Relaxed structures: BN

In BN, a fraction x of the N atoms was replaced by P. Every composition used one cell of 8 atoms with 4 of these sites, and the atoms and the lattice relaxed.

B2PN (Cm), relaxed in LDA:
{"group": "Cm", "cell": {"a": 10.563, "b": 2.855, "c": 5.001, "beta": 116.55}, "sites": [["B", "2a", 0.0169, 0, 0.7173], ["B", "2a", 0.2441, 0.5, 0.0533], ["B", "2a", 0.2538, 0, 0.6221], ["B", "2a", 0.4838, 0, 0.1161], ["N", "2a", 0.0696, 0.5, 0.9032], ["N", "2a", 0.3053, 0, 0.9655], ["P", "2a", 0.0574, 0, 0.3833], ["P", "2a", 0.319, 0.5, 0.4893]]}
